Relaxed structures: AuSnSb2

In AuSnSb2, one Sn atom in 8 was replaced by Si or In. All runs used one cell of 32 atoms, in which the atoms and the lattice relaxed.

AuSnSb2 (I-42d), relaxed in PBEsol:
{"group": "I-42d", "cell": {"a": 6.371, "c": 12.586}, "sites": [["Au", "4a", 0, 0, 0], ["Sb", "8d", 0.223, 0.25, 0.125], ["Sn", "4b", 0, 0, 0.5]]}

AuSnSb2 (I-42d), relaxed in HSE06:
{"group": "I-42d", "cell": {"a": 6.428, "c": 12.509}, "sites": [["Au", "4a", 0, 0, 0], ["Sb", "8d", 0.2267, 0.25, 0.125], ["Sn", "4b", 0, 0, 0.5]]}

Si substituting for Sn in AuSnSb2 (I-42d), 1 in 8, relaxed in r2SCAN:
{"group": "I-4", "cell": {"a": 9.014, "c": 25.106}, "sites": [["Au", "4e", 0, 0, 0.2473], ["Au", "4f", 0, 0.5, 0.502], ["Au", "8g", 0.2426, 0.2464, 0.6232], ["Sb", "8g", 0.0113, 0.2448, 0.5567], ["Sb", "8g", 0.0121, 0.7654, 0.312], ["Sb", "8g", 0.0138, 0.7601, 0.8148], ["Sb", "8g", 0.0155, 0.2633, 0.062], ["Si", "2b", 0, 0, 0.5], ["Sn", "2a", 0, 0, 0], ["Sn", "2c", 0, 0.5, 0.25], ["Sn", "2d", 0, 0.5, 0.75], ["Sn", "8g", 0.2475, 0.2482, 0.3768]]}

Si substituting for Sn in AuSnSb2 (I-42d), 1 in 8, relaxed in PBEsol:
{"group": "I-4", "cell": {"a": 8.953, "c": 25.057}, "sites": [["Au", "4e", 0, 0, 0.2472], ["Au", "4f", 0, 0.5, 0.5019], ["Au", "8g", 0.2421, 0.2461, 0.6232], ["Sb", "8g", 0.0117, 0.2457, 0.5567], ["Sb", "8g", 0.0126, 0.7663, 0.3119], ["Sb", "8g", 0.015, 0.7608, 0.8148], ["Sb", "8g", 0.0165, 0.2642, 0.0621], ["Si", "2b", 0, 0, 0.5], ["Sn", "2a", 0, 0, 0], ["Sn", "2c", 0, 0.5, 0.25], ["Sn", "2d", 0, 0.5, 0.75], ["Sn", "8g", 0.2478, 0.2483, 0.3768]]}

Si substituting for Sn in AuSnSb2 (I-42d), 1 in 8, relaxed in HSE06:
{"group": "I-4", "cell": {"a": 9.022, "c": 24.959}, "sites": [["Au", "4e", 0, 0, 0.2475], ["Au", "4f", 0, 0.5, 0.502], ["Au", "8g", 0.2422, 0.2469, 0.6233], ["Sb", "8g", 0.0102, 0.2438, 0.5567], ["Sb", "8g", 0.0112, 0.7643, 0.3121], ["Sb", "8g", 0.0126, 0.7594, 0.8147], ["Sb", "8g", 0.0151, 0.2621, 0.0619], ["Si", "2b", 0, 0, 0.5], ["Sn", "2a", 0, 0, 0], ["Sn", "2c", 0, 0.5, 0.25], ["Sn", "2d", 0, 0.5, 0.75], ["Sn", "8g", 0.2475, 0.2487, 0.3769]]}

In substituting for Sn in AuSnSb2 (I-42d), 1 in 8, relaxed in r2SCAN:
{"group": "I-4", "cell": {"a": 9.079, "c": 25.159}, "sites": [["Au", "4e", 0, 0, 0.2507], ["Au", "4f", 0, 0.5, 0.5007], ["Au", "8g", 0.2482, 0.7518, 0.875], ["In", "2b", 0, 0, 0.5], ["Sb", "8g", 0.0104, 0.2634, 0.0624], ["Sb", "8g", 0.0119, 0.7634, 0.8122], ["Sb", "8g", 0.0132, 0.7621, 0.3129], ["Sb", "8g", 0.0146, 0.262, 0.5625], ["Sn", "2a", 0, 0, 0], ["Sn", "2c", 0, 0.5, 0.25], ["Sn", "2d", 0, 0.5, 0.75], ["Sn", "8g", 0.2469, 0.7493, 0.6247]]}

In substituting for Sn in AuSnSb2 (I-42d), 1 in 8, relaxed in PBEsol:
{"group": "I-4", "cell": {"a": 9.013, "c": 25.118}, "sites": [["Au", "4e", 0, 0, 0.2508], ["Au", "4f", 0, 0.5, 0.5007], ["Au", "8g", 0.248, 0.7519, 0.8749], ["In", "2b", 0, 0, 0.5], ["Sb", "8g", 0.0111, 0.2642, 0.0624], ["Sb", "8g", 0.0125, 0.7643, 0.8121], ["Sb", "8g", 0.014, 0.7628, 0.313], ["Sb", "8g", 0.0157, 0.2624, 0.5624], ["Sn", "2a", 0, 0, 0], ["Sn", "2c", 0, 0.5, 0.25], ["Sn", "2d", 0, 0.5, 0.75], ["Sn", "8g", 0.2467, 0.7493, 0.6246]]}

In substituting for Sn in AuSnSb2 (I-42d), 1 in 8, relaxed in HSE06:
{"group": "I-4", "cell": {"a": 9.094, "c": 24.976}, "sites": [["Au", "4e", 0, 0, 0.2506], ["Au", "4f", 0, 0.5, 0.5007], ["Au", "8g", 0.2473, 0.248, 0.1252], ["In", "2b", 0, 0, 0.5], ["Sb", "8g", 0.0087, 0.2623, 0.0624], ["Sb", "8g", 0.0104, 0.7622, 0.8122], ["Sb", "8g", 0.0123, 0.7612, 0.3129], ["Sb", "8g", 0.0143, 0.2615, 0.5627], ["Sn", "2a", 0, 0, 0], ["Sn", "2c", 0, 0.5, 0.25], ["Sn", "2d", 0, 0.5, 0.75], ["Sn", "8g", 0.2463, 0.7496, 0.6247]]}
